Relaxed structures: Zn5SeTe4

In Zn5SeTe4, every Zn atom was replaced by Cd or Hg. Each began in the structure of Zn5SeTe4, and the atoms and the lattice relaxed within its symmetry.

Zn5SeTe4 (I-4), relaxed in LDA (VASP):
{"group": "I-4", "cell": {"a": 9.36, "c": 5.922}, "sites": [["Se", "2c", 0, 0.5, 0.25], ["Te", "8g", 0.1006, 0.2035, 0.7498], ["Zn", "2a", 0, 0, 0], ["Zn", "8g", 0.0952, 0.6914, 0.4849]]}

Zn5SeTe4 (I-4), relaxed in r2SCAN+rVV10 (our DFT code):
{"group": "I-4", "cell": {"a": 9.474, "c": 5.991}, "sites": [["Se", "2c", 0, 0.5, 0.25], ["Te", "8g", 0.1006, 0.2035, 0.7498], ["Zn", "2a", 0, 0, 0], ["Zn", "8g", 0.0951, 0.6914, 0.4847]]}

Cd5SeTe4 (I-4), relaxed in r2SCAN (our DFT code):
{"group": "I-4", "cell": {"a": 10.231, "c": 6.471}, "sites": [["Cd", "2a", 0, 0, 0], ["Cd", "8g", 0.0955, 0.6924, 0.4858], ["Se", "2c", 0, 0.5, 0.25], ["Te", "8g", 0.1006, 0.2035, 0.7499]]}

Cd5SeTe4 (I-4), relaxed in LDA (VASP):
{"group": "I-4", "cell": {"a": 10.03, "c": 6.345}, "sites": [["Cd", "2a", 0, 0, 0], ["Cd", "8g", 0.0956, 0.6927, 0.486], ["Se", "2c", 0, 0.5, 0.25], ["Te", "8g", 0.1005, 0.2035, 0.7499]]}

Cd5SeTe4 (I-4), relaxed in r2SCAN+rVV10 (our DFT code):
{"group": "I-4", "cell": {"a": 10.17, "c": 6.432}, "sites": [["Cd", "2a", 0, 0, 0], ["Cd", "8g", 0.0954, 0.6925, 0.4853], ["Se", "2c", 0, 0.5, 0.25], ["Te", "8g", 0.1005, 0.2036, 0.7499]]}

Hg5SeTe4 (I-4), relaxed in LDA (VASP):
{"group": "I-4", "cell": {"a": 10.082, "c": 6.38}, "sites": [["Hg", "2a", 0, 0, 0], ["Hg", "8g", 0.0955, 0.6945, 0.4861], ["Se", "2c", 0, 0.5, 0.25], ["Te", "8g", 0.1003, 0.2036, 0.751]]}

Hg5SeTe4 (I-4), relaxed in TM (VASP):
{"group": "I-4", "cell": {"a": 10.193, "c": 6.459}, "sites": [["Hg", "2a", 0, 0, 0], ["Hg", "8g", 0.0944, 0.698, 0.4806], ["Se", "2c", 0, 0.5, 0.25], ["Te", "8g", 0.0994, 0.2057, 0.754]]}

Hg5SeTe4 (I-4), relaxed in r2SCAN+rVV10 (our DFT code):
{"group": "I-4", "cell": {"a": 10.192, "c": 6.452}, "sites": [["Hg", "2a", 0, 0, 0], ["Hg", "8g", 0.0953, 0.6953, 0.4838], ["Se", "2c", 0, 0.5, 0.25], ["Te", "8g", 0.1, 0.2043, 0.7518]]}
